Crystal record: Sb2OS2 (Cmc21)

Sb2OS2 was modelled from Bi2OS2 (Cmc21) by replacing Bi by Sb.

How was it computed?
VASP relaxed the cell in r2SCAN, with PBE PAW potentials (O, S, Sb), a 520 eV cutoff, Gaussian smearing of 0.02 eV. That geometry also served for G0W0@r2SCAN (VASP). A copy was also relaxed with PBEsol (GPAW).

Computing times, on virtual CPUs of a shared Intel Xeon server
Method | k-points | One run
r2SCAN (VASP) | 7×4×7 | not given
PBEsol (GPAW) | 7×4×7 | 4.6 min on 8 CPUs
TASK (VASP) | 7×4×7 | not given
HSE06 (VASP) | 4×2×4 | not given
G0W0@r2SCAN (VASP) | 3×2×3 | not given
evGW0@PBEsol (VASP) | 3×2×3 | not given
One run is the wall time to compute the 10-atom cell from scratch, at fixed geometry with those k-points, plus any analysis of its bands, orbitals and charges, which differs between methods.

The G0W0@r2SCAN k-mesh misses a band edge, which was reached by a step of 0.45 eV along the r2SCAN bands. Spin-orbit coupling is left out of the properties listed below, though the crystal holds Sb. The formation energy's elemental references include the S8 molecule. Optical values are for the mean permittivity over polarisations, from direct transitions, broadened by 0.1 eV or more, and lack excitons, local fields and phonons. They have a k-mesh of their own (10×6×10), which can leave them a few per cent off. For G0W0@r2SCAN they come from the transitions of r2SCAN, all moved by the difference between the direct gaps, which can jump by a few tenths of an eV where that gap changes its k-point or its bands. The onset of absorption is not the band gap. In tests on known crystals, it was typically 23% too low in PBEsol and 8% too low in r2SCAN. In tests on transparent crystals, the index at 589 nm was typically 11% too high in PBEsol and 6% too high in r2SCAN.

Where are the atoms?
Orthorhombic, Cmc21 (No. 36), with a = 3.831 Å, b = 16.200 Å, c = 7.093 Å
O 4a (0, 0.1040, 0.285)
S 4a (0, 0.6905, 0.018), 4a (0, 0.4698, 0.116)
Sb 4a (0, 0.0709, 0.996), 4a (0, 0.6552, 0.371)

What does the calculation predict?
Property | r2SCAN | G0W0@r2SCAN | PBEsol
Band gap (eV) | 0.68 | 1.05 | 0.44
Formation energy (eV/atom) | −0.599 | n/a | −0.594
Volume per atom (Å³) | 22.01 | n/a | 20.62
Onset of strong absorption (10 per μm), in eV | 1.98 | 2.31 | 1.61
Reflectance at 589 nm (%) | 39.8 | 34.7 | 47.0

In r2SCAN the gap is direct; the valence edge is mainly S p and Sb s; the conduction edge is mainly Sb p. The self-consistent evGW0@PBEsol in the program VASP gives a band gap of 1.01 eV. mBJ in the program VASP has no result, as it failed a test of convergence. The machine-learned potential MACE-MPA-0 has no result, as it relaxes the crystal to another structure.